Relaxed structures: VNbC2

In VNbC2, one C atom in 18 was replaced by B, N or S. All runs used one cell of 36 atoms, in which the atoms and the lattice relaxed.

VNbC2 (P-6m2), spin-polarized, relaxed in PBEsol:
{"group": "P-6m2", "cell": {"a": 2.933, "c": 5.487}, "sites": [["C", "2i", "2/3", "1/3", 0.2325], ["Nb", "1d", "1/3", "2/3", 0.5], ["V", "1c", "1/3", "2/3", 0]]}

B substituting for C in VNbC2 (P-6m2), 1 in 18, relaxed in PBEsol:
{"group": "R3m", "cell": {"a": 8.855, "c": 16.388}, "sites": [["B", "3a", 0, 0, 0.8263], ["C", "3a", 0, 0, 0.0328], ["C", "3a", 0, 0, 0.1869], ["C", "3a", 0, 0, 0.3692], ["C", "3a", 0, 0, 0.524], ["C", "3a", 0, 0, 0.7248], ["C", "18c", 0.0036, 0.3358, 0.1908], ["C", "18c", 0.0043, 0.335, 0.0314], ["Nb", "9b", 0.1104, 0.2208, 0.6137], ["Nb", "9b", 0.1107, 0.2214, 0.279], ["Nb", "9b", 0.1108, 0.2216, 0.9415], ["V", "9b", 0.074, 0.537, 0.4434], ["V", "9b", 0.1086, 0.2172, 0.11], ["V", "9b", 0.1109, 0.2219, 0.4465]]}

N substituting for C in VNbC2 (P-6m2), 1 in 18, spin-polarized, relaxed in PBEsol:
{"group": "R3m", "cell": {"a": 8.784, "c": 16.447}, "sites": [["C", "3a", 0, 0, 0.0334], ["C", "3a", 0, 0, 0.1883], ["C", "3a", 0, 0, 0.3671], ["C", "3a", 0, 0, 0.5218], ["C", "3a", 0, 0, 0.7002], ["C", "18c", 0.0007, 0.3337, 0.7003], ["C", "18c", 0.001, 0.3338, 0.5218], ["N", "3a", 0, 0, 0.8569], ["Nb", "9b", 0.1107, 0.5554, 0.2778], ["Nb", "9b", 0.1107, 0.2215, 0.9442], ["Nb", "9b", 0.1111, 0.2221, 0.2779], ["V", "9b", 0.1101, 0.2203, 0.7776], ["V", "9b", 0.1103, 0.5552, 0.7776], ["V", "9b", 0.1111, 0.2222, 0.4447]]}

S substituting for C in VNbC2 (P-6m2), 1 in 18, relaxed in PBEsol:
{"group": "R3m", "cell": {"a": 8.845, "c": 16.622}, "sites": [["C", "3a", 0, 0, 0.0339], ["C", "3a", 0, 0, 0.1904], ["C", "3a", 0, 0, 0.3668], ["C", "3a", 0, 0, 0.5215], ["C", "3a", 0, 0, 0.6986], ["C", "18c", 0.0004, 0.3343, 0.0334], ["C", "18c", 0.0022, 0.3336, 0.1892], ["Nb", "9b", 0.1015, 0.5508, 0.6155], ["Nb", "9b", 0.1105, 0.2211, 0.2788], ["Nb", "9b", 0.1109, 0.2217, 0.6092], ["S", "3a", 0, 0, 0.8509], ["V", "9b", 0.0896, 0.5448, 0.4394], ["V", "9b", 0.1084, 0.2169, 0.1131], ["V", "9b", 0.1109, 0.2217, 0.4451]]}
